Relaxed structures: C31H19N3

Biaxial strain was applied to C31H19N3 in the (001) plane. Positive strain is tensile. The atoms and the rest of the lattice relaxed, so that the only stress is the imposed one.

C31H19N3 (Cc), -1% biaxial strain in the (001) plane, relaxed in r2SCAN+D3(BJ):
{"group": "Cc", "cell": {"a": 16.406, "b": 13.861, "c": 9.275, "beta": 95.18}, "sites": [["C", "4a", 0.0404, 0.4199, 0.0582], ["C", "4a", 0.0577, 0.0683, 0.1943], ["C", "4a", 0.0711, 0.1513, 0.2787], ["C", "4a", 0.0725, 0.3483, 0.9755], ["C", "4a", 0.0767, 0.4887, 0.5698], ["C", "4a", 0.1148, 0.0377, 0.1025], ["C", "4a", 0.1413, 0.3686, 0.9031], ["C", "4a", 0.1417, 0.2058, 0.2739], ["C", "4a", 0.1454, 0.4664, 0.4993], ["C", "4a", 0.1772, 0.4613, 0.9169], ["C", "4a", 0.1829, 0.2203, 0.7531], ["C", "4a", 0.1861, 0.0915, 0.0955], ["C", "4a", 0.1904, 0.3126, 0.8125], ["C", "4a", 0.1982, 0.1758, 0.1804], ["C", "4a", 0.2411, 0.1889, 0.6645], ["C", "4a", 0.2562, 0.3721, 0.7792], ["C", "4a", 0.2585, 0.0783, 0.0204], ["C", "4a", 0.2623, 0.3764, 0.2497], ["C", "4a", 0.2812, 0.0099, 0.9215], ["C", "4a", 0.2959, 0.4559, 0.3232], ["C", "4a", 0.3065, 0.2482, 0.635], ["C", "4a", 0.3099, 0.2943, 0.2327], ["C", "4a", 0.3121, 0.1552, 0.0616], ["C", "4a", 0.3152, 0.3408, 0.6916], ["C", "4a", 0.3561, 0.0195, 0.8648], ["C", "4a", 0.3786, 0.4547, 0.3778], ["C", "4a", 0.3863, 0.1668, 0.0024], ["C", "4a", 0.3919, 0.2926, 0.289], ["C", "4a", 0.4072, 0.0976, 0.9041], ["C", "4a", 0.4132, 0.4649, 0.9548], ["C", "4a", 0.4261, 0.3724, 0.3593], ["H", "4a", 0.0026, 0.0265, 0.2015], ["H", "4a", 0.0262, 0.173, 0.3507], ["H", "4a", 0.0456, 0.2769, 0.9702], ["H", "4a", 0.0508, 0.4341, 0.6355], ["H", "4a", 0.1043, 0.0274, 0.5386], ["H", "4a", 0.1327, 0.1736, 0.7759], ["H", "4a", 0.1518, 0.2684, 0.3425], ["H", "4a", 0.1741, 0.3962, 0.5113], ["H", "4a", 0.1996, 0.3797, 0.2026], ["H", "4a", 0.2371, 0.1168, 0.62], ["H", "4a", 0.2401, 0.0486, 0.3876], ["H", "4a", 0.3517, 0.2211, 0.567], ["H", "4a", 0.3658, 0.3863, 0.6678], ["H", "4a", 0.3746, 0.0326, 0.2871], ["H", "4a", 0.4254, 0.2283, 0.0283], ["H", "4a", 0.4283, 0.2285, 0.2775], ["H", "4a", 0.465, 0.1047, 0.8572], ["H", "4a", 0.4865, 0.0947, 0.6139], ["H", "4a", 0.4894, 0.3724, 0.4033], ["N", "4a", 0.2473, 0.4623, 0.8427], ["N", "4a", 0.275, 0.2142, 0.1597], ["N", "4a", 0.4434, 0.4003, 0.0177]]}

C31H19N3 (Cc), -1.5% biaxial strain in the (001) plane, relaxed in r2SCAN+D3(BJ):
{"group": "Cc", "cell": {"a": 16.323, "b": 13.791, "c": 9.33, "beta": 94.72}, "sites": [["C", "4a", 0.0734, 0.1283, 0.1411], ["C", "4a", 0.087, 0.0348, 0.5448], ["C", "4a", 0.0908, 0.403, 0.5969], ["C", "4a", 0.1073, 0.2083, 0.2118], ["C", "4a", 0.112, 0.3338, 0.4984], ["C", "4a", 0.1213, 0.0458, 0.1219], ["C", "4a", 0.1424, 0.4812, 0.6364], ["C", "4a", 0.185, 0.1597, 0.8085], ["C", "4a", 0.1868, 0.3455, 0.4393], ["C", "4a", 0.1894, 0.2063, 0.2679], ["C", "4a", 0.1937, 0.2526, 0.8651], ["C", "4a", 0.204, 0.0443, 0.1767], ["C", "4a", 0.2179, 0.4909, 0.5797], ["C", "4a", 0.2374, 0.1239, 0.2505], ["C", "4a", 0.2408, 0.4225, 0.4807], ["C", "4a", 0.2442, 0.1283, 0.7204], ["C", "4a", 0.2596, 0.3121, 0.8351], ["C", "4a", 0.3017, 0.3248, 0.3207], ["C", "4a", 0.3104, 0.188, 0.6865], ["C", "4a", 0.3137, 0.4093, 0.4057], ["C", "4a", 0.318, 0.2807, 0.7459], ["C", "4a", 0.3232, 0.0388, 0.5816], ["C", "4a", 0.3548, 0.0337, 0.9984], ["C", "4a", 0.3587, 0.2947, 0.2274], ["C", "4a", 0.3595, 0.1319, 0.5952], ["C", "4a", 0.3857, 0.463, 0.399], ["C", "4a", 0.4238, 0.0113, 0.9272], ["C", "4a", 0.4286, 0.1523, 0.5221], ["C", "4a", 0.4299, 0.349, 0.223], ["C", "4a", 0.4434, 0.4322, 0.3074], ["C", "4a", 0.4606, 0.0805, 0.4388], ["H", "4a", 0.01, 0.1284, 0.0971], ["H", "4a", 0.0147, 0.4049, 0.8829], ["H", "4a", 0.0326, 0.396, 0.6436], ["H", "4a", 0.0707, 0.2726, 0.2237], ["H", "4a", 0.0726, 0.2723, 0.4721], ["H", "4a", 0.1237, 0.4667, 0.2143], ["H", "4a", 0.134, 0.1139, 0.8326], ["H", "4a", 0.1484, 0.2798, 0.9336], ["H", "4a", 0.2591, 0.4504, 0.1135], ["H", "4a", 0.2638, 0.3844, 0.8797], ["H", "4a", 0.3, 0.1203, 0.2978], ["H", "4a", 0.3258, 0.1041, 0.9866], ["H", "4a", 0.3487, 0.232, 0.1589], ["H", "4a", 0.3685, 0.3276, 0.7228], ["H", "4a", 0.3963, 0.4718, 0.9629], ["H", "4a", 0.4496, 0.0661, 0.8611], ["H", "4a", 0.4558, 0.224, 0.5273], ["H", "4a", 0.4754, 0.3271, 0.1514], ["H", "4a", 0.499, 0.4739, 0.3005], ["N", "4a", 0.0571, 0.0998, 0.482], ["N", "4a", 0.2242, 0.2865, 0.3412], ["N", "4a", 0.2529, 0.0378, 0.6566]]}
